Relaxed structures: ZrHfO4

A uniaxial stress strained ZrHfO4 along [110]. Positive strain is tensile. The atoms and the rest of the lattice relaxed, so that the only stress is the imposed one.

ZrHfO4 (P-4m2), +1.2% uniaxial strain along [110], relaxed in PBE (VASP):
{"group": "C222", "cell": {"a": 5.083, "b": 5.16, "c": 5.246}, "sites": [["Hf", "2a", 0, 0, 0], ["O", "4k", 0.25, 0.25, 0.1914], ["O", "4k", 0.25, 0.25, 0.6954], ["Zr", "2c", 0, 0.5, 0.5]]}

ZrHfO4 (P-4m2), +2.4% uniaxial strain along [110], relaxed in PBE (VASP):
{"group": "C222", "cell": {"a": 5.068, "b": 5.221, "c": 5.241}, "sites": [["Hf", "2a", 0, 0, 0], ["O", "4k", 0.25, 0.25, 0.1903], ["O", "4k", 0.25, 0.25, 0.6942], ["Zr", "2c", 0, 0.5, 0.5]]}

ZrHfO4 (P-4m2), +3.6% uniaxial strain along [110], relaxed in PBE (VASP):
{"group": "C222", "cell": {"a": 5.054, "b": 5.282, "c": 5.238}, "sites": [["Hf", "2a", 0, 0, 0], ["O", "4k", 0.25, 0.25, 0.1888], ["O", "4k", 0.25, 0.25, 0.6927], ["Zr", "2c", 0, 0.5, 0.5]]}

ZrHfO4 (P-4m2), +3.6% uniaxial strain along [110], other dimensions held, relaxed in PBE (VASP):
{"group": "C222", "cell": {"a": 5.099, "b": 5.282, "c": 5.255}, "sites": [["Hf", "2a", 0, 0, 0], ["O", "4k", 0.25, 0.25, 0.1867], ["O", "4k", 0.25, 0.25, 0.6906], ["Zr", "2c", 0, 0.5, 0.5]]}
